Relaxed structures: MnBi

Films of MnBi with (10-10) faces were cut to different thicknesses. Each has the bulk's composition, and bare surfaces. The in-plane lattice was held at the bulk's, and all atoms relaxed.

The (10-10) surface of MnBi (P63/mmc), 3.7 Å film, spin-polarized, relaxed in PBEsol (GPAW):
4
Lattice="4.2171 0 0 0 5.6314 0 0 0 15.4336" pbc="T T F"
Bi 0 4.224 6.649
Mn 2.109 0 7.717
Mn 2.109 2.816 7.717
Bi 0 1.408 8.785

The (10-10) surface of MnBi (P63/mmc), 7.3 Å film, spin-polarized, relaxed in PBEsol (GPAW):
8
Lattice="4.2171 0 0 0 5.6314 0 0 0 19.084" pbc="T T F"
Bi 0 4.224 6.487
Mn 2.109 2.879 7.726
Mn 2.109 5.568 7.726
Bi 0 1.408 8.822
Bi 2.109 4.224 10.262
Mn 0 0.063 11.358
Mn 0 2.752 11.358
Bi 2.109 1.408 12.597

The (10-10) surface of MnBi (P63/mmc), 11.0 Å film, spin-polarized, relaxed in PBEsol (GPAW):
12
Lattice="4.2171 0 0 0 5.6314 0 0 0 22.7344" pbc="T T F"
Bi 0 4.224 6.524
Mn 2.109 2.866 7.722
Mn 2.109 5.581 7.722
Bi 0 1.408 8.872
Bi 2.109 4.224 10.198
Mn 0 0 11.367
Mn 0 2.816 11.367
Bi 2.109 1.408 12.537
Bi 0 4.224 13.863
Mn 2.109 0.051 15.013
Mn 2.109 2.765 15.013
Bi 0 1.408 16.211

The (10-10) surface of MnBi (P63/mmc), 14.6 Å film, spin-polarized, relaxed in PBEsol (GPAW):
16
Lattice="4.2171 0 0 0 5.6314 0 0 0 26.3848" pbc="T T F"
Bi 0 4.224 6.507
Mn 2.109 2.869 7.713
Mn 2.109 5.578 7.713
Bi 0 1.408 8.864
Bi 2.109 4.224 10.186
Mn 0 0.007 11.353
Mn 0 2.809 11.353
Bi 2.109 1.408 12.578
Bi 0 4.224 13.807
Mn 2.109 2.822 15.031
Mn 2.109 5.625 15.031
Bi 0 1.408 16.199
Bi 2.109 4.224 17.521
Mn 0 0.053 18.671
Mn 0 2.762 18.671
Bi 2.109 1.408 19.877
